Relaxed structures: PtCo2Si6

Films of PtCo2Si6 with (001) faces were cut to different thicknesses. Each has the bulk's composition, and bare surfaces. Indices refer to the conventional cell of the ordered crystal (Immm). On the cubic axes of the simpler crystal in which Co and Pt aren't told apart, (001) is of the type {110}. The in-plane lattice was held at the bulk's, and all atoms relaxed.

PtCo2Si6 (Immm), relaxed in r2SCAN:
{"group": "Immm", "cell": {"a": 3.806, "b": 5.604, "c": 11.401}, "sites": [["Co", "4i", 0, 0, 0.3312], ["Pt", "2a", 0, 0, 0], ["Si", "4h", 0, 0.2226, 0.5], ["Si", "8l", 0, 0.2656, 0.1751]]}

The (001) surface of PtCo2Si6 (Immm), 5.8 Å film, relaxed in PBE:
9
Lattice="5.6495 0 0 0 3.8504 0 0 0 17.0408" pbc="T T F"
Si 1.233 1.925 6.572
Si 4.417 1.925 6.572
Co 0 0 6.652
Si 1.269 0 8.52
Si 4.381 0 8.52
Pt 2.825 1.925 8.52
Co 0 0 10.389
Si 1.233 1.925 10.469
Si 4.417 1.925 10.469

The (001) surface of PtCo2Si6 (Immm), 5.8 Å film, relaxed in r2SCAN:
9
Lattice="5.6042 0 0 0 3.8065 0 0 0 17.0408" pbc="T T F"
Si 1.223 1.903 6.588
Si 4.381 1.903 6.588
Co 0 0 6.669
Si 1.253 0 8.52
Si 4.351 0 8.52
Pt 2.802 1.903 8.52
Co 0 0 10.372
Si 1.223 1.903 10.452
Si 4.381 1.903 10.452

The (001) surface of PtCo2Si6 (Immm), 11.5 Å film, relaxed in PBE:
18
Lattice="5.6495 0 0 0 3.8504 0 0 0 22.8084" pbc="T T F"
Si 1.251 1.925 6.585
Si 4.399 1.925 6.585
Co 0 0 6.66
Si 1.268 0 8.525
Si 4.381 0 8.525
Pt 2.825 1.925 8.563
Co 0 0 10.481
Si 1.307 1.925 10.55
Si 4.343 1.925 10.55
Si 1.518 0 12.258
Si 4.131 0 12.258
Co 2.825 1.925 12.328
Pt 0 0 14.245
Si 1.556 1.925 14.283
Si 4.093 1.925 14.283
Co 2.825 1.925 16.149
Si 1.574 0 16.223
Si 4.075 0 16.223

The (001) surface of PtCo2Si6 (Immm), 11.5 Å film, relaxed in r2SCAN:
18
Lattice="5.6042 0 0 0 3.8065 0 0 0 22.8084" pbc="T T F"
Si 1.24 1.903 6.63
Si 4.364 1.903 6.63
Co 0 0 6.708
Si 1.254 0 8.553
Si 4.35 0 8.553
Pt 2.802 1.903 8.593
Co 0 0 10.49
Si 1.297 1.903 10.558
Si 4.307 1.903 10.558
Si 1.505 0 12.25
Si 4.099 0 12.25
Co 2.802 1.903 12.318
Pt 0 0 14.215
Si 1.548 1.903 14.255
Si 4.057 1.903 14.255
Co 2.802 1.903 16.1
Si 1.562 0 16.178
Si 4.042 0 16.178

The (001) surface of PtCo2Si6 (Immm), 17.3 Å film, relaxed in PBE:
27
Lattice="5.6495 0 0 0 3.8504 0 0 0 28.576" pbc="T T F"
Co 0 0 6.641
Si 1.248 1.925 6.578
Si 4.401 1.925 6.578
Si 1.265 0 8.521
Si 4.385 0 8.521
Pt 2.825 1.925 8.537
Co 0 0 10.469
Si 1.315 1.925 10.552
Si 4.334 1.925 10.552
Si 1.5 0 12.27
Si 4.149 0 12.27
Co 2.825 1.925 12.339
Pt 0 0 14.288
Si 1.563 1.925 14.288
Si 4.086 1.925 14.288
Co 2.825 1.925 16.237
Si 1.5 0 16.306
Si 4.149 0 16.306
Si 1.315 1.925 18.024
Si 4.334 1.925 18.024
Co 0 0 18.107
Pt 2.825 1.925 20.039
Si 1.265 0 20.055
Si 4.385 0 20.055
Co 0 0 21.935
Si 1.248 1.925 21.998
Si 4.401 1.925 21.998

The (001) surface of PtCo2Si6 (Immm), 17.3 Å film, relaxed in r2SCAN:
27
Lattice="5.6042 0 0 0 3.8065 0 0 0 28.576" pbc="T T F"
Co 0 0 6.729
Si 1.237 1.903 6.66
Si 4.367 1.903 6.66
Si 1.251 0 8.584
Si 4.353 0 8.584
Pt 2.802 1.903 8.609
Co 0 0 10.515
Si 1.303 1.903 10.591
Si 4.301 1.903 10.591
Si 1.489 0 12.291
Si 4.116 0 12.291
Co 2.802 1.903 12.362
Pt 0 0 14.288
Si 1.554 1.903 14.288
Si 4.051 1.903 14.288
Co 2.802 1.903 16.214
Si 1.489 0 16.285
Si 4.116 0 16.285
Si 1.303 1.903 17.985
Si 4.301 1.903 17.985
Co 0 0 18.061
Si 1.251 0 19.992
Si 4.353 0 19.992
Pt 2.802 1.903 19.967
Co 0 0 21.847
Si 1.237 1.903 21.916
Si 4.367 1.903 21.916
